Relaxed structures: IrCo2NiSi4

In IrCo2NiSi4, one Co atom in 8 (site 1 of 2) was replaced by Fe or Cu. All runs used one cell of 32 atoms, in which the atoms and the lattice relaxed.

IrCo2NiSi4 (Pm), relaxed in PBEsol:
{"group": "Pm", "cell": {"a": 5.289, "b": 3.106, "c": 5.924, "beta": 90.62}, "sites": [["Co", "1a", 0.5069, 0, 0.302], ["Co", "1b", 0.4958, 0.5, 0.696], ["Ir", "1b", 0.9955, 0.5, 0.8059], ["Ni", "1a", 0.0028, 0, 0.1991], ["Si", "1a", 0.2017, 0, 0.5575], ["Si", "1a", 0.6676, 0, 0.9362], ["Si", "1b", 0.3256, 0.5, 0.0768], ["Si", "1b", 0.8042, 0.5, 0.4265]]}

Fe substituting for Co (site 1 of 2) in IrCo2NiSi4 (Pm), 1 in 8, relaxed in PBEsol:
32
Lattice="-5.3066 0 5.9573 5.3792 0 6.024 -5.3429 6.0503 -0.0333" pbc="T T T"
Co -2.678 1.493 1.82
Co -2.677 4.526 1.792
Si 1.105 0 2.681
Si -4.243 3.026 2.659
Si -1.04 1.528 3.413
Si -6.383 4.522 3.38
Si -1.021 4.553 3.403
Co -2.613 0 4.172
Fe 2.736 0 4.197
Co -2.61 3.087 4.167
Ni 0.016 0 4.786
Ni -5.303 3.024 4.763
Ni 0.04 3.026 4.796
Si -3.569 1.535 5.518
Si -3.587 4.563 5.539
Si 1.756 1.487 5.572
Si -1.745 0 6.339
Si -7.082 3.009 6.307
Si -1.739 3.042 6.341
Si 3.615 0 6.352
Ir -5.315 1.514 7.118
Ir -5.324 4.53 7.121
Ir 0.019 1.52 7.154
Ir 0.027 4.536 7.151
Co -2.641 1.525 7.783
Co -2.642 4.557 7.811
Si -4.207 3.024 8.65
Si 1.138 0 8.673
Si -0.984 1.497 9.393
Co -2.574 2.963 10.158
Ni 0.106 0 10.781
Si -3.533 4.515 11.508

Cu substituting for Co (site 1 of 2) in IrCo2NiSi4 (Pm), 1 in 8, relaxed in PBEsol:
32
Lattice="-5.2425 0 5.8425 5.2936 0 5.8895 -5.2681 6.3718 -0.0235" pbc="T T T"
Co -2.646 1.539 1.776
Co -2.666 4.85 1.789
Si 0.917 0 2.409
Si -4.153 3.148 2.562
Si -6.264 4.779 3.342
Si -0.996 1.593 3.365
Si -0.981 4.732 3.384
Cu 2.655 0 3.999
Co -2.569 0 4.08
Co -2.571 3.19 4.093
Ni 0.063 0 4.667
Ni 0.035 3.145 4.701
Ni -5.233 3.226 4.678
Si -3.544 1.593 5.37
Si 1.744 1.613 5.447
Si -3.524 4.759 5.423
Si -1.741 0 6.21
Si -1.764 3.133 6.279
Si -7.032 3.239 6.256
Si 3.696 0 6.387
Ir -0.001 1.525 7.014
Ir -5.27 1.784 6.955
Ir -0.002 4.588 6.979
Ir -5.269 4.847 6.991
Co -2.62 4.833 7.642
Co -2.64 1.521 7.655
Si -4.127 3.224 8.428
Si 1.081 0 8.501
Si -0.955 1.64 9.25
Co -2.545 3.182 9.959
Ni 0.043 0 10.602
Si -3.519 4.779 11.236
